Crystal record: MgLaNO (P4/mmm)

MgLaNO was derived from MgScNO (P4/mmm) by replacing Sc by La.

Method
The geometry is from HSE06 (VASP, 520 eV cutoff) under symmetry constraints. Single-point runs followed with RPA@r2SCAN (VASP). Values from r2SCAN (VASP) follow a separate relaxation.

Computing times, on virtual CPUs of a shared Intel Xeon server
Method | k-points | One run
HSE06 (VASP) | 7×7×5 | 6.1 min on 12 CPUs
r2SCAN (VASP) | 10×10×7 | 85 s on 1 CPU
r2SCAN+rVV10 (VASP) | 10×10×7 | 1.9 min on 1 CPU
HSE12s (VASP) | 5×5×4 | 3.7 min on 2 CPUs
RPA@r2SCAN (VASP) | n/a | 30 min on 8 CPUs
One run is the wall time to compute the 4-atom cell from scratch, at fixed geometry with those k-points, plus any analysis of its bands, orbitals and charges, which differs between methods. Semilocal runs correct the energies, forces and stresses of HSE06 (VASP) for a coarse k-mesh, and a single run's time leaves them out. The RPA's time for a cell covers about twenty starts of its program, on the primitive cell and several k-meshes, which count as one run.

A machine-learned potential finds that this structure, once disturbed, distorts and gains at least 118 meV per atom. The RPA's numerical error is about 5 meV per atom in a crystal with a clear gap and 15 in one without, or at times three times that, so it doesn't resolve smaller differences.

Structure
The crystal is tetragonal (P4/mmm). Its primitive cell in POSCAR format:
MgLaNO
1.0
3.6146 0 0
0 3.6146 0
0 0 4.6575
N O Mg La
1 1 1 1
Direct
0 0 0.5
0.5 0.5 0
0 0 0
0.5 0.5 0.5

La has 4 N at 2.56 and 2 O at 2.33 Å; Mg has 2 N at 2.33 and 4 O at 2.56 Å.

Stability
At 0 K, PBEsol in the program VASP finds it unstable, with imaginary vibration at the zone centre (down to 233i cm⁻¹).

Properties
Property | HSE06 | r2SCAN | RPA@r2SCAN
Band gap (eV) | 1.21 | 0.64 | n/a
Formation energy (eV/atom) | −1.815 | −1.964 | −1.848
Volume per atom (Å³) | 15.21 | 15.31 | n/a
Harmonic-mean electron mass (m_e) | n/a | 0.257 | n/a

In HSE06 the gap is indirect; the conduction edge is mainly Mg s and O s. Local-orbital PBEsol in the program SIESTA disagrees on the band gap, giving 0.04 eV. LDA in the program GPAW disagrees on the band gap, giving 0.05 eV.